Relaxed structures: AgCuAu3Sn3

One point defect at a time was put into AgCuAu3Sn3: Au vacancy (site 2 of 3); Au vacancy (site 3 of 3). The perfect cell has 32 atoms. Its lattice was held, and the atoms relaxed.

AgCuAu3Sn3 (Pm), relaxed in PBE:
{"group": "Pm", "cell": {"a": 5.529, "b": 4.309, "c": 7.385, "beta": 90.68}, "sites": [["Ag", "1b", 0.7812, 0.5, 0.6526], ["Au", "1a", 0.5048, 0, 0.5001], ["Au", "1b", 0.0032, 0.5, 0.0038], ["Au", "1b", 0.5019, 0.5, 0.9942], ["Cu", "1a", 0.9947, 0, 0.5002], ["Sn", "1a", 0.2383, 0, 0.8198], ["Sn", "1a", 0.7514, 0, 0.1726], ["Sn", "1b", 0.2245, 0.5, 0.3567]]}

A neutral Au vacancy (site 2 of 3) in AgCuAu3Sn3 (Pm), 32-atom cell, relaxed in PBE:
31
Lattice="-5.4842 0 -7.3528 5.573 0 -7.4171 -5.5286 -8.6186 0.0321" pbc="T T T"
Sn -4.266 -6.464 -12.311
Cu 0.033 -4.304 -11.094
Au -2.671 -0.024 -11.082
Cu -5.48 -8.555 -11.048
Au -2.656 -8.526 -11.018
Cu -5.48 -4.373 -11.048
Au -2.656 -4.402 -11.018
Ag -1.15 -2.137 -9.969
Ag -6.778 -6.464 -9.851
Ag -0.985 -6.464 -9.792
Sn -4.178 -8.604 -8.666
Sn -9.777 -8.462 -8.651
Sn 1.281 -4.466 -8.716
Sn -4.178 -4.324 -8.666
Au -2.617 -6.464 -7.424
Au -2.709 -2.178 -7.407
Au 0.066 -2.239 -7.372
Au 2.82 -2.131 -7.439
Au -8.388 -6.464 -7.311
Au -5.489 -6.464 -7.315
Au -5.463 -2.071 -7.34
Sn -1.252 -8.48 -6.137
Sn -1.252 -4.448 -6.137
Sn -6.877 -4.295 -6.086
Sn -1.348 -0.015 -6.118
Sn -4.249 -6.464 -4.729
Sn 1.305 -2.19 -4.747
Sn -4.223 -2.119 -4.715
Au -2.715 -4.285 -3.697
Cu -0.012 -0.005 -3.709
Ag -1.195 -2.172 -2.584

A neutral Au vacancy (site 3 of 3) in AgCuAu3Sn3 (Pm), 32-atom cell, relaxed in PBE:
31
Lattice="-5.4842 0 -7.3528 5.573 0 -7.4171 -5.5286 -8.6186 0.0321" pbc="T T T"
Sn -4.187 -6.595 -12.021
Au -2.702 -4.354 -11.071
Au -2.643 0 -10.99
Cu -0.005 0 -10.922
Ag -1.3 -6.651 -9.997
Ag -6.68 -6.358 -9.897
Ag -1.151 -2.261 -9.929
Sn 1.983 0 -9.141
Sn -4.266 -4.426 -8.67
Sn 1.263 -4.193 -8.702
Sn -4.216 0 -8.643
Au -5.474 -7.061 -7.405
Au -8.215 -6.499 -7.384
Au -2.736 -6.424 -7.382
Au 0.06 -6.389 -7.352
Au 2.793 -2.194 -7.414
Au -2.686 -2.12 -7.416
Au 0.054 -1.558 -7.437
Au -5.469 -2.23 -7.319
Sn -1.285 -4.185 -6.152
Sn -6.814 -4.434 -6.12
Sn 4.248 0 -6.093
Sn -1.684 0 -5.61
Sn 1.316 -2.148 -4.868
Sn -4.213 -6.471 -4.836
Sn -4.232 -2.023 -4.636
Cu -5.556 -4.407 -3.704
Au -2.746 -4.265 -3.686
Cu -0.027 -4.212 -3.736
Cu 0.133 0 -3.702
Ag -1.344 -1.968 -2.612
